Crystal record: Na2TlFeF6 (P21/c)

The starting structure is that of Na2LiAlF6 (P21/c), with Al replaced by Fe, and Li replaced by Tl.

VASP relaxed the atoms and the lattice in PBE+U, with PBE PAW potentials (F, Na_pv, Fe_pv, Tl_d), a 520 eV cutoff, Gaussian smearing of 0.05 eV, U = 5.3 eV on Fe d and 5×4×3 k-points along the computed cell's own vectors. r2SCAN was run once at that geometry, with no U, from the same starting spins. The spins are collinear and spin–orbit coupling is left out, so no moment has an orbital part. An atom's moment is the part within a sphere round it, so the atoms' moments needn't add up to the cell's. In a test, such moments on V to Ni lay typically 0.2 to 0.4 μB from measured ordered moments. In a test, a search of spin orders like the one below ended with antiparallel spins for three in four known antiferromagnets, and with parallel ones for seven in eight ferromagnets.

Computing times, on virtual CPUs of a shared server
Method | k-points | Work | Runs | Total CPU time
PBE+U (VASP) | 5×4×3 | 1 cell of 20 atoms, relaxed | 3 | 2.4 h
r2SCAN (VASP) | 5×4×3 | 1 cell of 20 atoms, fixed geometry | 1 | 1.9 h
A total includes any relaxation, mostly from another method's geometry, and further runs for band edges, spin states, other properties or references, whose cells and meshes can differ.

The atoms moved far, or the cell changed much in shape, as it relaxed. So its bonds may not be those of the starting structure. The PBE+U formation energy is against the pure elements, each relaxed by the same method but with no U on Fe. It includes the fitted corrections of Wang et al. (2021) that the Materials Project uses: −0.462 eV for each F and −2.256 eV for each Fe. In a test on known compounds, such values lay typically 0.05 eV per atom from measured enthalpies, and over 0.18 in one case of ten. It doesn't show whether the crystal is stable against other compounds.

The crystal is monoclinic (P21/c). Its 20-atom cell in POSCAR format:
Na2TlFeF6
1.0
5.8946 0 0.036
0 6.2469 0
-5.8273 0 8.5077
F Na Fe Tl
12 4 2 2
Direct
0.4295 0.1491 0.8107
0.4295 0.3509 0.3107
0.5705 0.8509 0.1893
0.5705 0.6491 0.6893
0.1818 0.1301 0.9801
0.7421 0.261 0.6282
0.8182 0.8699 0.0199
0.1818 0.3699 0.4801
0.8182 0.6301 0.5199
0.2579 0.739 0.3718
0.7421 0.239 0.1282
0.2579 0.761 0.8718
0.7709 0.9834 0.7836
0.2291 0.0166 0.2164
0.7709 0.5166 0.2836
0.2291 0.4834 0.7164
0.5 0 0
0.5 0.5 0.5
0 0 0.5
0 0.5 0

Spin moments in μB, in the same order of atoms:
PBE+U: 0.08 0.08 0.08 0.08 0.08 0.08 0.08 0.08 0.08 0.08 0.08 0.08 0.00 0.00 0.00 0.00 4.42 4.42 0.01 0.01
r2SCAN: 0.10 0.10 0.10 0.10 0.10 0.10 0.10 0.10 0.10 0.10 0.10 0.10 0.00 0.00 0.00 0.00 4.29 4.29 0.01 0.01

Net spin moment of the 20-atom cell: PBE+U gives 10.00 μB, r2SCAN gives 10.00 μB
Formation energy: PBE+U gives −2.697 eV/atom
Volume: PBE+U gives 15.73 Å³ per atom

In PBE+U the state given has parallel spins, and a gap at the computed k-points. Its spins started with sizes of 5 μB on Fe. The crystal was first relaxed from a start with parallel spins, and one other pattern of signs was then tried at that geometry. The first state is the one given. The other had antiparallel spins that cancel, and lay within 1 meV per atom of Fe of it, above or below. So small a difference leaves the true order open. The relaxation kept the symmetry of the atoms and their starting spins. Any distortions of under 0.02 Å were then averaged out.